Computed properties of Pb2Zn2SeTe3 (P-4m2)

This crystal was built from Cd2Zn2SeTe3 (P-4m2; itself made from ZnTe by substitution) by replacing Cd by Pb.

VASP relaxed the cell in HSE06, with PBE PAW potentials (Zn, Se, Te_GW, Pb_d), a 450 eV cutoff, Gaussian smearing of 0.02 eV, 25% exact exchange screened at 0.2 1/Å, and energies, forces and stresses corrected to twice the k-points along each axis by r2SCAN's change. That geometry also served for G0W0@HSE06 (VASP).

Computing times, on virtual CPUs of a shared Intel Xeon server
Method | k-points | One run
HSE06 (VASP) | 3×3×1 | not given
r2SCAN (VASP) | 6×6×2 | not given
TASK (GPAW) | 6×6×2 | 4.9 min on 2 CPUs
PBEsol0 (VASP) | 3×3×1 | not given
G0W0@HSE06 (VASP) | 3×3×1 | not given
One run is the wall time to compute the 8-atom cell from scratch, at fixed geometry with those k-points, plus any analysis of its bands, orbitals and charges, which differs between methods. Semilocal runs correct the energies, forces and stresses of HSE06 (VASP) for a coarse k-mesh, and a single run's time leaves them out.

A machine-learned potential finds that this structure, once disturbed, distorts and gains at least 64 meV per atom. The G0W0@HSE06 k-mesh misses a band edge, which was reached by a step of 0.32 eV along the r2SCAN bands. Spin-orbit coupling is left out of the properties listed below, though the crystal holds Pb and Te. Optical values are for the mean permittivity over polarisations, from direct transitions, broadened by 0.1 eV or more, and lack excitons, local fields and phonons. They have a k-mesh of their own, which can leave them a few per cent off. For G0W0@HSE06 they come from the transitions of r2SCAN, all moved by the difference between the direct gaps, which can jump by a few tenths of an eV where that gap changes its k-point or its bands. For HSE06 they come from its own bands, often on a coarser mesh. The onset of absorption is not the band gap. In tests on known crystals, it was typically 23% too low in PBEsol and 8% too low in r2SCAN, but 9% too high with the hybrid HSE06. The HSE06 k-mesh is coarse, which can put its gap about 0.1 eV off.

Property | Method and value
Band gap (eV) | HSE06 gives 0.58, G0W0@HSE06 gives 0.69
Formation energy (eV/atom) | HSE06 gives −0.412
Volume per atom (Å³) | HSE06 gives 34.99
Onset of strong absorption (10 per μm), in eV | HSE06 gives 1.86, G0W0@HSE06 gives 1.95

PBEsol+D3(BJ) in the program GPAW disagrees on the band gap, giving 0.00 eV. PBEsol in the program VASP disagrees on the band gap, giving 0.00 eV. mBJ in the program VASP has no result, as it failed a test of convergence.

At 0 K, PBEsol in the program VASP finds it unstable, with imaginary vibration at the zone centre (down to 26i cm⁻¹).

The crystal is tetragonal (P-4m2). Its primitive cell in POSCAR format:
Pb2Zn2SeTe3
1.0
4.4345 0 0
0 4.4345 0
0 0 14.2368
Zn Se Pb Te
2 1 2 3
Direct
0 0.5 0.5891
0.5 0 0.4109
0 0 0.5
0.5 0 0.8476
0 0.5 0.1524
0.5 0.5 0.694
0 0 0
0.5 0.5 0.306